Relaxed structures: PbSiGe2

In PbSiGe2, every Si atom was replaced by V or Sn. Each began in the structure of PbSiGe2, and the atoms and the lattice relaxed within its symmetry.

PbSnGe2 (P3m1), relaxed in PBE (GPAW):
{"group": "P3m1", "cell": {"a": 4.467, "c": 21.876}, "sites": [["Ge", "1a", 0, 0, 0.3686], ["Ge", "1a", 0, 0, 0.8814], ["Ge", "1b", "1/3", "2/3", 0.0436], ["Ge", "1b", "1/3", "2/3", 0.5398], ["Ge", "1c", "2/3", "1/3", 0.2061], ["Ge", "1c", "2/3", "1/3", 0.7107], ["Pb", "1a", 0, 0, 0.4957], ["Pb", "1b", "1/3", "2/3", 0.6663], ["Pb", "1c", "2/3", "1/3", 0.8372], ["Sn", "1a", 0, 0, 0.0043], ["Sn", "1b", "1/3", "2/3", 0.1669], ["Sn", "1c", "2/3", "1/3", 0.3294]]}

PbVGe2 (P3m1), held on the lattice of PbSiGe2, spin-polarized, relaxed in PBE (GPAW):
{"group": "P3m1", "cell": {"a": 4.222, "c": 21.187}, "sites": [["Ge", "1a", 0, 0, 0.2313], ["Ge", "1a", 0, 0, 0.9738], ["Ge", "1b", "1/3", "2/3", 0.0308], ["Ge", "1b", "1/3", "2/3", 0.5746], ["Ge", "1c", "2/3", "1/3", 0.0913], ["Ge", "1c", "2/3", "1/3", 0.7646], ["Pb", "1a", 0, 0, 0.5094], ["Pb", "1b", "1/3", "2/3", 0.7056], ["Pb", "1c", "2/3", "1/3", 0.8957], ["V", "1a", 0, 0, 0.1067], ["V", "1b", "1/3", "2/3", 0.1605], ["V", "1c", "2/3", "1/3", 0.2058]]}
